Ba4Pd4Li3CdZn4 (R3m)

This crystal was modelled from BaPdAgZn (R3m) by replacing 75% of the Ag by Li in an ordered pattern, then replacing Ag by Cd.

How was it computed?
r2SCAN: meta-GGA DFT, gave the structure
HSE06: hybrid DFT, relaxed for itself
PBEsol: plane-wave DFT, relaxed for itself
PET-OMat-S: machine-learned potential, relaxed for itself

Computing times, on virtual CPUs of a shared AMD EPYC server
Method | k-points | One run
r2SCAN | 5×5×5 | 3.8 min on 1 CPU
PBEsol | 5×5×5 | 1.8 min on 1 CPU
HSE06 | 5×5×5 | 1.9 min on 12 CPUs
PET-OMat-S | n/a | under 1 s on 1 CPU
One run is the wall time to compute the 16-atom cell from scratch, at fixed geometry with those k-points, plus any analysis of its bands, orbitals and charges, which differs between methods.

HSE06 tends to make a metal's bands too wide and its moments too large, so a GGA is often nearer to measurement. The density of states is a broadened average over interpolated bands, and can be 20% or more from the value at the Fermi level itself.

Where are the atoms?
The crystal is trigonal, R3m (No. 160, hexagonal axes), with a = 9.041 Å, c = 16.968 Å. Its sites are Zn 9b (0.5028, 0.0055, 0.0145), 3a (0, 0, 0.0164); Pd 3a (0, 0, 0.6900), 9b (0.1654, 0.3307, 0.0281); Li 9b (0.5019, 0.0038, 0.3137); Cd 3a (0, 0, 0.3017); Ba 9b (0.3320, 0.1660, 0.1623), 3a (0, 0, 0.4989).

What is known of its stability?
At 0 K, PBEsol finds no imaginary vibration at the zone centre.

What does the calculation predict?
Property | r2SCAN | HSE06 | PBEsol | PET-OMat-S
Formation energy (eV/atom) | −0.417 | −0.464 | −0.376 | −0.414
Volume per atom (Å³) | 25.03 | 25.62 | 24.00 | 25.78
Bulk modulus (GPa) | 39 | n/a | 41 | 35
Density of states within 0.4 eV of E_F (states/eV per atom) | 0.52 | 0.47 | 0.54 | n/a
Shear modulus (GPa) | 14 | n/a | 15 | 12
Debye temperature from elasticity (K) | 177 | n/a | 184 | 168
Highest phonon at Γ (cm⁻¹) | n/a | n/a | 344 | 315

It has no band gap in r2SCAN. It has none in HSE06 either.